Relaxed structures: PtSi

Films of PtSi with (100) faces were cut to different thicknesses. Each has the bulk's composition, and bare surfaces. The in-plane lattice was held at the bulk's, and all atoms relaxed.

The (100) surface of PtSi (Pnma), 5.6 Å film, relaxed in PBEsol (VASP):
8
Lattice="3.6077 0 0 0 5.913 0 0 0 17.7738" pbc="T T F"
Si 2.706 5.437 6.623
Pt 0.902 4.135 7.401
Pt 2.706 1.753 7.536
Si 0.902 0.502 8.471
Si 2.706 3.458 9.303
Pt 0.902 4.709 10.237
Pt 2.706 1.178 10.373
Si 0.902 2.48 11.15
